Relaxed structures: TiW2MoAl12

One point defect at a time was put into TiW2MoAl12: Al vacancy (site 7 of 8); O interstitial. The perfect cell has 32 atoms. Its lattice was held, and the atoms relaxed.

TiW2MoAl12 (Pmm2), relaxed in r2SCAN:
{"group": "Pmm2", "cell": {"a": 3.764, "b": 8.327, "c": 7.664}, "sites": [["Al", "1b", 0, 0.5, 0.0012], ["Al", "1b", 0, 0.5, 0.4986], ["Al", "1c", 0.5, 0, 0.2496], ["Al", "1c", 0.5, 0, 0.7494], ["Al", "2g", 0, 0.2486, 0.2496], ["Al", "2g", 0, 0.2512, 0.7502], ["Al", "2h", 0.5, 0.2492, 0.9994], ["Al", "2h", 0.5, 0.2495, 0.5005], ["Mo", "1a", 0, 0, 0.5155], ["Ti", "1d", 0.5, 0.5, 0.2495], ["W", "1a", 0, 0, 0.987], ["W", "1d", 0.5, 0.5, 0.75]]}

TiW2MoAl12 (Pmm2), relaxed in PBEsol:
{"group": "Pmm2", "cell": {"a": 3.768, "b": 8.325, "c": 7.635}, "sites": [["Al", "1b", 0, 0.5, 0.001], ["Al", "1b", 0, 0.5, 0.4989], ["Al", "1c", 0.5, 0, 0.2496], ["Al", "1c", 0.5, 0, 0.7495], ["Al", "2g", 0, 0.2486, 0.2497], ["Al", "2g", 0, 0.251, 0.7501], ["Al", "2h", 0.5, 0.2493, 0.9994], ["Al", "2h", 0.5, 0.2496, 0.5005], ["Mo", "1a", 0, 0, 0.5143], ["Ti", "1d", 0.5, 0.5, 0.2495], ["W", "1a", 0, 0, 0.9879], ["W", "1d", 0.5, 0.5, 0.75]]}

A neutral Al vacancy (site 7 of 8) in TiW2MoAl12 (Pmm2), 32-atom cell, relaxed in r2SCAN:
31
Lattice="7.5287 0 0 0 -8.3267 0 -3.7643 0 -7.6643" pbc="T T T"
Al -1.882 -6.252 -7.658
W -0.005 -8.325 -7.606
W 3.77 -8.325 -7.606
Al 1.882 -2.083 -7.619
W -1.882 -4.216 -5.809
Al 1.882 -0.03 -5.754
Al 0.005 -6.241 -5.748
Al 3.76 -6.241 -5.748
W 1.882 -4.158 -5.738
Al -1.882 -0.037 -5.672
Al -0.124 -2.088 -5.642
Al 3.889 -2.088 -5.642
Mo 0.061 -8.278 -3.884
Mo 3.704 -8.278 -3.884
Al -1.882 -6.248 -3.831
Al 1.882 -6.221 -3.835
Al -0.074 -4.113 -3.836
Al 3.838 -4.113 -3.836
Al 1.882 -2.078 -3.847
Al -0.084 -2.088 -1.996
Al 3.848 -2.088 -1.996
Al 5.646 -0.082 -1.983
Al -0.003 -6.233 -1.918
Al 3.767 -6.233 -1.918
Ti 1.882 -4.154 -1.939
Ti 5.646 -4.207 -1.863
Al 1.882 -0.018 -1.907
Al 5.647 -6.257 -0.011
Al -0.002 -4.145 -0.014
Al 3.766 -4.145 -0.014
Al 1.882 -2.084 -0.038

A neutral Al vacancy (site 7 of 8) in TiW2MoAl12 (Pmm2), 32-atom cell, relaxed in PBEsol:
31
Lattice="7.5359 0 0 0 -8.3246 0 -3.7679 0 -7.6355" pbc="T T T"
Al -1.884 -6.254 -7.626
Al 1.884 -2.083 -7.585
W -0.003 0 -7.578
W 3.771 0 -7.578
W -1.884 -4.217 -5.787
Al 0.005 -6.241 -5.726
Al 3.763 -6.241 -5.726
W 1.884 -4.156 -5.715
Al 1.884 -0.029 -5.736
Al -0.131 -2.085 -5.612
Al 3.899 -2.085 -5.612
Al -1.884 -0.044 -5.64
Mo 0.075 -8.272 -3.87
Mo 3.692 -8.272 -3.87
Al -1.884 -6.249 -3.819
Al 1.884 -6.216 -3.822
Al -0.075 -4.111 -3.819
Al 3.843 -4.111 -3.819
Al 1.884 -2.078 -3.833
Al -0.091 -2.083 -1.997
Al 3.859 -2.083 -1.997
Al 5.652 -0.086 -1.987
Al -0.002 -6.237 -1.912
Al 3.77 -6.237 -1.912
Ti 1.884 -4.152 -1.932
Ti 5.652 -4.207 -1.858
Al 1.884 -0.019 -1.897
Al 5.652 -6.256 -0.013
Al -0.002 -4.141 -0.015
Al 3.77 -4.141 -0.015
Al 1.884 -2.083 -0.04

A neutral O interstitial in TiW2MoAl12 (Pmm2), 32-atom cell, relaxed in r2SCAN:
33
Lattice="7.5287 0 0 0 -8.3267 0 -3.7643 0 -7.6643" pbc="T T T"
Al -1.825 -2.096 -7.655
W -3.546 -8.314 -7.625
W -0.104 -8.314 -7.625
Al 1.939 -8.305 -5.96
Al 0.044 -6.229 -5.782
Al 3.835 -6.229 -5.782
W 1.939 -4.132 -5.796
Al 0.039 -2.047 -5.781
Al 3.84 -2.047 -5.781
Al -1.825 -8.274 -5.683
W -1.825 -4.15 -5.748
Mo 0.222 -8.28 -4.033
Mo 3.656 -8.28 -4.033
Al -1.825 -6.23 -3.885
Al 1.939 -6.236 -3.907
Al -1.825 -2.158 -3.858
Al 1.939 -2.058 -3.889
Al 0.079 -4.145 -3.849
Al 3.799 -4.145 -3.849
O 5.704 -0.501 -3.177
Al 1.939 -8.316 -1.998
Al 0.086 -6.25 -1.95
Al 3.793 -6.25 -1.95
Ti 1.939 -4.177 -1.93
Ti 5.704 -4.141 -1.949
Al 0.124 -2.104 -1.893
Al 3.755 -2.104 -1.893
Al 5.704 -8.246 -1.535
Al 1.939 -6.214 -0.011
Al 5.704 -6.182 -0.005
Al 0.07 -4.152 -0.03
Al 3.808 -4.152 -0.03
Al 5.704 -2.075 -0.035

A neutral O interstitial in TiW2MoAl12 (Pmm2), 32-atom cell, relaxed in PBEsol:
33
Lattice="7.5359 0 0 0 -8.3246 0 -3.7679 0 -7.6355" pbc="T T T"
W -3.55 -8.313 -7.596
W -0.103 -8.313 -7.596
Al -1.827 -2.094 -7.629
Al 1.941 -8.302 -5.934
Al 0.041 -6.229 -5.757
Al 3.841 -6.229 -5.757
W 1.941 -4.13 -5.774
Al 0.04 -2.046 -5.756
Al 3.842 -2.046 -5.756
Al -1.827 -8.277 -5.651
W -1.827 -4.149 -5.724
Mo 0.229 -8.279 -4.011
Mo 3.653 -8.279 -4.011
Al -1.827 -6.235 -3.861
Al 1.941 -6.234 -3.891
Al 1.941 -2.06 -3.875
Al 0.081 -4.15 -3.832
Al 3.801 -4.15 -3.832
Al -1.827 -2.172 -3.84
O 5.709 -0.479 -3.206
Al 1.941 -8.313 -1.989
Al 0.084 -6.252 -1.941
Al 3.798 -6.252 -1.941
Ti 1.941 -4.173 -1.925
Ti 5.709 -4.139 -1.94
Al 0.118 -2.094 -1.893
Al 3.764 -2.094 -1.893
Al 5.709 -8.248 -1.536
Al 1.941 -6.212 -0.011
Al 5.709 -6.176 -0.004
Al 0.071 -4.149 -0.032
Al 3.811 -4.149 -0.032
Al 5.709 -2.077 -0.033
